Sr4Zr4O11 (Amm2)

Sr4Zr4O11 was derived from Sr4Ti4O11 (P1) by replacing Ti by Zr.

Method
r2SCAN: meta-GGA DFT (VASP), gave the structure
HSE06: hybrid DFT (VASP), at the r2SCAN geometry
PBEsol: plane-wave DFT (VASP), relaxed for itself

Computing times, on virtual CPUs of a shared AMD EPYC server
Method | k-points | One run
r2SCAN (VASP) | 6×6×4 | 2.8 min on 16 CPUs
PBEsol (VASP) | 6×6×4 | 2.8 min on 8 CPUs
TPSS (VASP) | 6×6×4 | 8.8 min on 8 CPUs
v2-sregTM (VASP) | 6×6×4 | 2.9 min on 8 CPUs
HSE06 (VASP) | 3×3×2 | 15 min on 16 CPUs
One run is the wall time to compute the 19-atom cell from scratch, at fixed geometry with those k-points, plus any analysis of its bands, orbitals and charges, which differs between methods.

Optical values are for the mean permittivity over polarisations, from direct transitions, broadened by 0.1 eV or more, and lack excitons, local fields and phonons. They have a k-mesh of their own, which can leave them a few per cent off. The onset of absorption is not the band gap. In tests on known crystals, it was typically 23% too low in PBEsol and 8% too low in r2SCAN.

Properties
Property | Method and value
Band gap (eV) | r2SCAN gives 0.48, HSE06 gives 1.05, PBEsol gives 0.11
Formation energy (eV/atom) | r2SCAN gives −3.453, PBEsol gives −3.233
Volume per atom (Å³) | r2SCAN gives 14.72, PBEsol gives 14.50
Onset of strong absorption (10 per μm), in eV | PBEsol gives 2.99

In r2SCAN the gap is indirect; the valence edge is mainly O p and Zr d; the conduction edge is mainly Zr d.

Stability
At 0 K, the machine-learned potential MACE-MPA-0 finds it unstable, with imaginary vibration at the zone centre (down to 51i cm⁻¹).

Structure
The crystal is orthorhombic (Amm2). Its primitive cell in extended XYZ format, in Å:
19
Lattice="5.7861 -0.0009 0.001 -0.0252 5.786 0.0015 -0.0015 -0.0022 8.3544" pbc="T T T"
O 0.044 2.889 4.139
O 0.043 2.888 8.302
O 1.172 1.162 6.22
O 1.811 1.735 2.043
O 1.159 4.625 2.044
O 2.89 5.746 4.14
O 2.889 5.745 8.303
O 4 1.795 6.221
O 4.713 1.086 2.043
O 4.62 4.625 6.222
O 4.051 3.985 2.044
Zr 0.04 2.856 2.043
Zr 2.924 5.752 2.044
Zr 2.916 5.776 6.222
Zr 0.014 2.861 6.22
Sr 0.052 5.725 8.302
Sr 0.053 5.726 4.14
Sr 2.93 2.859 8.337
Sr 2.93 2.86 4.105